Relaxed structures: AlBN2

In AlBN2, every Al atom was replaced by Sc, In or Sb. Each began in the structure of AlBN2, and the atoms and the lattice relaxed within its symmetry.

AlBN2 (P-6m2), unstable to distortion according to a learned potential, relaxed in LDA (Quantum ESPRESSO):
{"group": "P-6m2", "cell": {"a": 2.857, "c": 6.071}, "sites": [["Al", "1e", "2/3", "1/3", 0], ["B", "1b", 0, 0, 0.5], ["N", "1a", 0, 0, 0], ["N", "1d", "1/3", "2/3", 0.5]]}

AlBN2 (P-6m2), unstable to distortion according to a learned potential, relaxed in optB88-vdW (SIESTA):
{"group": "P-6m2", "cell": {"a": 2.897, "c": 6.206}, "sites": [["Al", "1e", "2/3", "1/3", 0], ["B", "1b", 0, 0, 0.5], ["N", "1a", 0, 0, 0], ["N", "1d", "1/3", "2/3", 0.5]]}

InBN2 (P-6m2), unstable to distortion according to a learned potential, relaxed in LDA (Quantum ESPRESSO):
{"group": "P-6m2", "cell": {"a": 3.256, "c": 4.806}, "sites": [["B", "1b", 0, 0, 0.5], ["In", "1e", "2/3", "1/3", 0], ["N", "1a", 0, 0, 0], ["N", "1d", "1/3", "2/3", 0.5]]}

InBN2 (P-6m2), unstable to distortion according to a learned potential, relaxed in optB88-vdW (SIESTA):
{"group": "P-6m2", "cell": {"a": 3.327, "c": 5.164}, "sites": [["B", "1b", 0, 0, 0.5], ["In", "1e", "2/3", "1/3", 0], ["N", "1a", 0, 0, 0], ["N", "1d", "1/3", "2/3", 0.5]]}

ScBN2 (P-6m2), held on the lattice of AlBN2, relaxed in LDA (Quantum ESPRESSO):
{"group": "P-6m2", "cell": {"a": 2.857, "c": 6.071}, "sites": [["B", "1b", 0, 0, 0.5], ["N", "1a", 0, 0, 0], ["N", "1d", "1/3", "2/3", 0.5], ["Sc", "1e", "2/3", "1/3", 0]]}

ScBN2 (P-6m2), held on the lattice of AlBN2, relaxed in optB88-vdW (SIESTA):
{"group": "P-6m2", "cell": {"a": 2.897, "c": 6.206}, "sites": [["B", "1b", 0, 0, 0.5], ["N", "1a", 0, 0, 0], ["N", "1d", "1/3", "2/3", 0.5], ["Sc", "1e", "2/3", "1/3", 0]]}
